Computed properties of Mg3Cd3Zn6Se11S (P31m)

This crystal was modelled from CdZnO2 (P3m1) by replacing O by S, then making a 1 + 1 superlattice of Cd and Mg (0001) planes (on the ordered crystal's own axes), then replacing 91.7% of the S by Se in an ordered pattern.

We optimised the atoms and lattice with plane-wave PBEsol in VASP, keeping the symmetry. We then ran the hybrid PBE0@PBE (GPAW) on the result.

Computing times, on virtual CPUs of a shared server
Method | k-points | One run
PBEsol (VASP) | 4×4×2 | not given
GLLB-SC (GPAW) | 4×4×2 | 3.8 min on 4 CPUs
PBE0@PBE (GPAW) | 2×2×1 | 3.9 min on 6 CPUs
One run is the wall time to compute the 24-atom cell from scratch, at fixed geometry with those k-points, plus any analysis of its bands, orbitals and charges, which differs between methods.

The formation energy's elemental references include the S8 molecule.

data_Mg3Cd3Zn6Se11S
_symmetry_space_group_name_H-M 'P31m'
_symmetry_Int_Tables_number 157
_cell_length_a 7.082
_cell_length_b 7.082
_cell_length_c 13.504
_cell_angle_alpha 90
_cell_angle_beta 90
_cell_angle_gamma 120
loop_
_atom_site_label
_atom_site_fract_x
_atom_site_fract_y
_atom_site_fract_z
Se1 0.3333 0.6667 0.4421
S1 0 0 0.4426
Se2 0.3333 0.6667 0.9487
Se3 0 0 0.9498
Se4 0 0.6696 0.1866
Se5 0 0.6685 0.676
Zn1 0 0.6669 0.0057
Zn2 0 0.6779 0.4954
Mg1 0.3333 0.6667 0.2518
Mg2 0 0 0.2597
Cd1 0.3333 0.6667 0.7537
Cd2 0 0 0.7564

Band gap (eV): PBEsol gives 0.90, PBE0@PBE gives 2.67
Formation energy (eV/atom): PBEsol gives −0.759
Volume per atom (Å³): PBEsol gives 24.44

In PBEsol the gap is direct in this ordered cell; the valence edge is mainly Se p; the conduction edge is mainly Zn s and Se s. The machine-learned potential PET-MAD-S 1.6 disagrees on the formation energy, giving −0.976 eV/atom.

At 0 K, the machine-learned potential PET-MAD-S 1.6 finds no imaginary vibration at the zone centre. Its PBEsol energy of mixing from MgCdZn2S4 and MgCdZn2Se4 in the P3m1 structure is +5 meV/atom.